Relaxed structures: TiO2

Biaxial strain was applied to TiO2 in the (001) plane. Positive strain is tensile. The atoms and the rest of the lattice relaxed, so that the only stress is the imposed one.

TiO2 (Pbca), -1.2% biaxial strain in the (001) plane, relaxed in PBEsol (GPAW):
{"group": "Pbca", "cell": {"a": 5.069, "b": 9.074, "c": 5.516}, "sites": [["O", "8c", 0.035, 0.7315, 0.8879], ["O", "8c", 0.1877, 0.5098, 0.6472], ["Ti", "8c", 0.1376, 0.129, 0.9037]]}

TiO2 (Pbca), +1.2% biaxial strain in the (001) plane, relaxed in PBEsol (GPAW):
{"group": "Pbca", "cell": {"a": 5.192, "b": 9.295, "c": 5.382}, "sites": [["O", "8c", 0.0355, 0.7289, 0.8926], ["O", "8c", 0.181, 0.5109, 0.6498], ["Ti", "8c", 0.1379, 0.1289, 0.9033]]}

TiO2 (Pbca), +2.4% biaxial strain in the (001) plane, relaxed in PBEsol (GPAW):
{"group": "Pbca", "cell": {"a": 5.254, "b": 9.405, "c": 5.318}, "sites": [["O", "8c", 0.0355, 0.7277, 0.8945], ["O", "8c", 0.178, 0.5116, 0.6508], ["Ti", "8c", 0.138, 0.1288, 0.9024]]}

TiO2 (Pbca), +2.4% biaxial strain in the (001) plane, other dimensions held, relaxed in PBEsol (GPAW):
{"group": "Pbca", "cell": {"a": 5.254, "b": 9.405, "c": 5.448}, "sites": [["O", "8c", 0.0359, 0.7283, 0.8939], ["O", "8c", 0.1787, 0.5121, 0.648], ["Ti", "8c", 0.1357, 0.129, 0.9059]]}
